Relaxed structures: TiTa2Si6

In TiTa2Si6, every Ta atom was replaced by Nb, Mo or Hf. Each began in the structure of TiTa2Si6, and the atoms and the lattice relaxed within its symmetry.

TiHf2Si6 (C222), held on the lattice of TiTa2Si6, relaxed in PBEsol (Quantum ESPRESSO):
{"group": "C222", "cell": {"a": 4.726, "b": 8.215, "c": 6.55}, "sites": [["Hf", "4k", 0.25, 0.25, 0.6649], ["Si", "4g", 0, 0.1606, 0], ["Si", "8l", 0.2436, 0.0784, 0.3266], ["Ti", "2b", 0, 0.5, 0]]}
